Relaxed structures: ZnS

The outermost plane of S on both faces of a (10-10) film of ZnS was replaced by O, Se or Te. The film has 16 atoms in its cell. They relaxed, at the in-plane lattice that an earlier step gave it.

A (10-10) film of ZnS, about 13 Å thick, relaxed in PBE (VASP):
16
Lattice="3.8463 0 0 0 6.3073 0 0 0 24.1033" pbc="T T F"
S 1.923 3.894 6.336
Zn 1.923 6.013 7.012
Zn 0 3.258 7.483
S 0 0.834 7.622
S 0 3.983 9.787
Zn 0 0.037 9.883
Zn 1.923 3.213 10.902
S 1.923 0.844 10.966
S 1.923 3.997 13.137
Zn 1.923 0.06 13.201
Zn 0 3.19 14.22
S 0 0.829 14.316
S 0 3.988 16.482
Zn 0 0.105 16.62
Zn 1.923 2.859 17.091
S 1.923 0.741 17.767

A (10-10) film of ZnS, about 13 Å thick, with O for the outermost S, relaxed in PBE (VASP):
16
Lattice="3.8463 0 0 0 6.3073 0 0 0 24.4237" pbc="T T F"
O 1.923 3.902 7.225
Zn 1.923 5.782 7.354
S 0 0.767 7.668
Zn 0 3.279 7.707
Zn 0 0.106 9.999
S 0 4.044 10.011
S 1.923 0.912 11.08
Zn 1.923 3.284 11.109
Zn 1.923 0.13 13.314
S 1.923 4.065 13.344
S 0 0.89 14.412
Zn 0 3.26 14.424
Zn 0 0.125 16.716
S 0 3.921 16.756
Zn 1.923 2.628 17.07
O 1.923 0.749 17.199

A (10-10) film of ZnS, about 13 Å thick, with Se for the outermost S, relaxed in PBE (VASP):
16
Lattice="3.8463 0 0 0 6.3073 0 0 0 24.4237" pbc="T T F"
Se 1.923 3.881 6.275
Zn 1.923 6.061 7.133
Zn 0 3.255 7.637
S 0 0.842 7.812
S 0 3.976 9.93
Zn 0 0.028 10.055
Zn 1.923 3.2 11.047
S 1.923 0.833 11.141
S 1.923 3.986 13.282
Zn 1.923 0.046 13.376
Zn 0 3.182 14.369
S 0 0.822 14.493
S 0 3.996 16.612
Zn 0 0.101 16.787
Zn 1.923 2.907 17.291
Se 1.923 0.728 18.149

A (10-10) film of ZnS, about 13 Å thick, with Te for the outermost S, relaxed in PBE (VASP):
16
Lattice="3.8463 0 0 0 6.3073 0 0 0 24.4237" pbc="T T F"
Te 1.923 3.865 5.979
Zn 1.923 6.128 7.081
Zn 0 3.241 7.624
S 0 0.849 7.853
S 0 3.967 9.907
Zn 0 0.016 10.074
Zn 1.923 3.187 11.029
S 1.923 0.821 11.161
S 1.923 3.975 13.262
Zn 1.923 0.034 13.395
Zn 0 3.17 14.35
S 0 0.814 14.517
S 0 4.002 16.57
Zn 0 0.088 16.8
Zn 1.923 2.975 17.343
Te 1.923 0.712 18.445
